Relaxed structures: Ba2LaCu3O7

In Ba2LaCu3O7, every Cu atom was replaced by Li, Co or Ag. Each began in the structure of Ba2LaCu3O7, and the atoms and the lattice relaxed within its symmetry.

Ba2LaAg3O7 (Pmmm), held on the lattice of Ba2LaCu3O7, relaxed in PBEsol (VASP):
{"group": "Pmmm", "cell": {"a": 3.869, "b": 3.916, "c": 11.669}, "sites": [["Ag", "1f", 0.5, 0.5, 0], ["Ag", "2t", 0.5, 0.5, 0.3622], ["Ba", "2q", 0, 0, 0.1817], ["La", "1c", 0, 0, 0.5], ["O", "1b", 0.5, 0, 0], ["O", "2r", 0, 0.5, 0.3711], ["O", "2s", 0.5, 0, 0.3698], ["O", "2t", 0.5, 0.5, 0.169]]}
